Relaxed structures: W3MoS8

In W3MoS8, a fraction x of the S atoms was replaced by O. Every composition used one cell of 12 atoms with 8 of these sites, and the atoms and the lattice relaxed.

W3MoS8 (Pmm2), relaxed in rVV10 (our DFT code):
{"group": "Pmm2", "cell": {"a": 3.214, "b": 12.466, "c": 5.568}, "sites": [["Mo", "1b", 0, 0.5, 0.3322], ["S", "2g", 0, 0.1271, 0.3334], ["S", "2g", 0, 0.3733, 0.6671], ["S", "2h", 0.5, 0.1271, 0.8334], ["S", "2h", 0.5, 0.3731, 0.1662], ["W", "1a", 0, 0, 0.6667], ["W", "1c", 0.5, 0, 0.1667], ["W", "1d", 0.5, 0.5, 0.8345]]}

W3MoS8 (Pmm2), relaxed in LDA (VASP):
{"group": "Pmm2", "cell": {"a": 3.129, "b": 12.147, "c": 5.42}, "sites": [["Mo", "1b", 0, 0.5, 0.3326], ["S", "2g", 0, 0.129, 0.3334], ["S", "2g", 0, 0.3715, 0.6662], ["S", "2h", 0.5, 0.129, 0.8334], ["S", "2h", 0.5, 0.3716, 0.167], ["W", "1a", 0, 0, 0.6667], ["W", "1c", 0.5, 0, 0.1667], ["W", "1d", 0.5, 0.5, 0.834]]}

W3MoS8 (Pmm2), relaxed in HSE06+D3(BJ) (our DFT code):
{"group": "Pmm2", "cell": {"a": 3.119, "b": 11.922, "c": 5.401}, "sites": [["Mo", "1b", 0, 0.5, 0.3323], ["S", "2g", 0, 0.131, 0.3334], ["S", "2g", 0, 0.3696, 0.6663], ["S", "2h", 0.5, 0.131, 0.8334], ["S", "2h", 0.5, 0.3696, 0.1669], ["W", "1a", 0, 0, 0.6667], ["W", "1c", 0.5, 0, 0.1667], ["W", "1d", 0.5, 0.5, 0.8343]]}

W3MoS7O (Pm), relaxed in rVV10 (our DFT code):
{"group": "Pm", "cell": {"a": 5.472, "b": 3.166, "c": 12.409, "beta": 90.35}, "sites": [["Mo", "1a", 0.3433, 0, 0.5072], ["O", "1a", 0.6746, 0, 0.5975], ["S", "1a", 0.3295, 0, 0.8704], ["S", "1a", 0.3316, 0, 0.1285], ["S", "1a", 0.672, 0, 0.3745], ["S", "1b", 0.1632, 0.5, 0.3814], ["S", "1b", 0.1696, 0.5, 0.6364], ["S", "1b", 0.8275, 0.5, 0.8698], ["S", "1b", 0.8325, 0.5, 0.1285], ["W", "1a", 0.664, 0, 0.9995], ["W", "1b", 0.1635, 0.5, 0.9991], ["W", "1b", 0.8286, 0.5, 0.5069]]}

W3MoS7O (Pm), relaxed in HSE06+D3(BJ) (our DFT code):
{"group": "Pm", "cell": {"a": 5.316, "b": 3.075, "c": 11.87, "beta": 90.45}, "sites": [["Mo", "1a", 0.3431, 0, 0.5065], ["O", "1a", 0.6742, 0, 0.5998], ["S", "1a", 0.3292, 0, 0.8673], ["S", "1a", 0.3319, 0, 0.133], ["S", "1a", 0.6713, 0, 0.3709], ["S", "1b", 0.1631, 0.5, 0.3772], ["S", "1b", 0.1717, 0.5, 0.6391], ["S", "1b", 0.8264, 0.5, 0.8666], ["S", "1b", 0.833, 0.5, 0.133], ["W", "1a", 0.6638, 0, 0.0003], ["W", "1b", 0.1633, 0.5, 0.9997], ["W", "1b", 0.8291, 0.5, 0.5067]]}

W3MoS4O4 (Pm), relaxed in rVV10 (our DFT code):
{"group": "Pm", "cell": {"a": 5.174, "b": 3.031, "c": 11.551, "beta": 90.05}, "sites": [["Mo", "1a", 0.585, 0, 0.5007], ["O", "1a", 0.251, 0, 0.5981], ["O", "1a", 0.7454, 0, 0.901], ["O", "1b", 0.2458, 0.5, 0.0994], ["O", "1b", 0.7578, 0.5, 0.401], ["S", "1a", 0.2445, 0, 0.3522], ["S", "1a", 0.7555, 0, 0.1483], ["S", "1b", 0.2549, 0.5, 0.8521], ["S", "1b", 0.7454, 0.5, 0.6478], ["W", "1a", 0.4167, 0, 0.9994], ["W", "1b", 0.0814, 0.5, 0.4991], ["W", "1b", 0.9167, 0.5, 0.001]]}

W3MoS4O4 (Pm), relaxed in LDA (VASP):
{"group": "Pm", "cell": {"a": 5.06, "b": 2.959, "c": 11.307, "beta": 90.13}, "sites": [["Mo", "1a", 0.5849, 0, 0.5002], ["O", "1a", 0.2539, 0, 0.5989], ["O", "1a", 0.7449, 0, 0.9001], ["O", "1b", 0.2459, 0.5, 0.1004], ["O", "1b", 0.7555, 0.5, 0.4005], ["S", "1a", 0.2445, 0, 0.3513], ["S", "1a", 0.7558, 0, 0.1493], ["S", "1b", 0.2543, 0.5, 0.8513], ["S", "1b", 0.7452, 0.5, 0.6482], ["W", "1a", 0.4162, 0, 0.9998], ["W", "1b", 0.0826, 0.5, 0.4993], ["W", "1b", 0.9162, 0.5, 0.0008]]}

W3MoS4O4 (Pm), relaxed in HSE06+D3(BJ) (our DFT code):
{"group": "Pm", "cell": {"a": 5.048, "b": 2.954, "c": 11.161, "beta": 90.06}, "sites": [["Mo", "1a", 0.5863, 0, 0.5005], ["O", "1a", 0.2531, 0, 0.5998], ["O", "1a", 0.744, 0, 0.8993], ["O", "1b", 0.2445, 0.5, 0.101], ["O", "1b", 0.7586, 0.5, 0.3995], ["S", "1a", 0.2457, 0, 0.3505], ["S", "1a", 0.7547, 0, 0.1502], ["S", "1b", 0.254, 0.5, 0.8501], ["S", "1b", 0.7455, 0.5, 0.6494], ["W", "1a", 0.4154, 0, 0.9995], ["W", "1b", 0.0829, 0.5, 0.4993], ["W", "1b", 0.9153, 0.5, 0.0008]]}

W3MoSO7 (Pm), relaxed in rVV10 (our DFT code):
{"group": "Pm", "cell": {"a": 4.998, "b": 2.902, "c": 10.56, "beta": 90.12}, "sites": [["Mo", "1a", 0.6713, 0, 0.52], ["O", "1a", 0.3347, 0, 0.6334], ["O", "1a", 0.6672, 0, 0.8708], ["O", "1a", 0.6685, 0, 0.1047], ["O", "1b", 0.1671, 0.5, 0.8706], ["O", "1b", 0.168, 0.5, 0.1043], ["O", "1b", 0.8294, 0.5, 0.6379], ["O", "1b", 0.8351, 0.5, 0.4046], ["S", "1a", 0.331, 0, 0.3592], ["W", "1a", 0.3343, 0, 0.9869], ["W", "1b", 0.1593, 0.5, 0.5205], ["W", "1b", 0.8341, 0.5, 0.9872]]}

W3MoSO7 (Pm), relaxed in HSE06+D3(BJ) (our DFT code):
{"group": "Pm", "cell": {"a": 4.883, "b": 2.834, "c": 10.307, "beta": 90.2}, "sites": [["Mo", "1a", 0.6712, 0, 0.5187], ["O", "1a", 0.3358, 0, 0.6328], ["O", "1a", 0.667, 0, 0.8719], ["O", "1a", 0.669, 0, 0.106], ["O", "1b", 0.1669, 0.5, 0.8716], ["O", "1b", 0.1683, 0.5, 0.1055], ["O", "1b", 0.8288, 0.5, 0.6365], ["O", "1b", 0.8344, 0.5, 0.4032], ["S", "1a", 0.3306, 0, 0.3577], ["W", "1a", 0.3344, 0, 0.9881], ["W", "1b", 0.1593, 0.5, 0.5196], ["W", "1b", 0.8342, 0.5, 0.9884]]}

W3MoO8 (Pmm2), relaxed in rVV10 (our DFT code):
{"group": "Pmm2", "cell": {"a": 2.857, "b": 9.952, "c": 4.949}, "sites": [["Mo", "1b", 0, 0.5, 0.3309], ["O", "2g", 0, 0.125, 0.3337], ["O", "2g", 0, 0.376, 0.6699], ["O", "2h", 0.5, 0.1249, 0.8337], ["O", "2h", 0.5, 0.3756, 0.1627], ["W", "1a", 0, 0, 0.667], ["W", "1c", 0.5, 0, 0.1671], ["W", "1d", 0.5, 0.5, 0.835]]}

W3MoO8 (Pmm2), relaxed in LDA (VASP):
{"group": "Pmm2", "cell": {"a": 2.798, "b": 9.878, "c": 4.847}, "sites": [["Mo", "1b", 0, 0.5, 0.3312], ["O", "2g", 0, 0.124, 0.3341], ["O", "2g", 0, 0.377, 0.6671], ["O", "2h", 0.5, 0.124, 0.8341], ["O", "2h", 0.5, 0.3772, 0.1647], ["W", "1a", 0, 0, 0.6674], ["W", "1c", 0.5, 0, 0.1675], ["W", "1d", 0.5, 0.5, 0.8339]]}

W3MoO8 (Pmm2), relaxed in HSE06+D3(BJ) (our DFT code):
{"group": "Pmm2", "cell": {"a": 2.792, "b": 9.76, "c": 4.835}, "sites": [["Mo", "1b", 0, 0.5, 0.3309], ["O", "2g", 0, 0.1245, 0.3336], ["O", "2g", 0, 0.3765, 0.6696], ["O", "2h", 0.5, 0.1245, 0.8336], ["O", "2h", 0.5, 0.3763, 0.1632], ["W", "1a", 0, 0, 0.6669], ["W", "1c", 0.5, 0, 0.167], ["W", "1d", 0.5, 0.5, 0.8352]]}
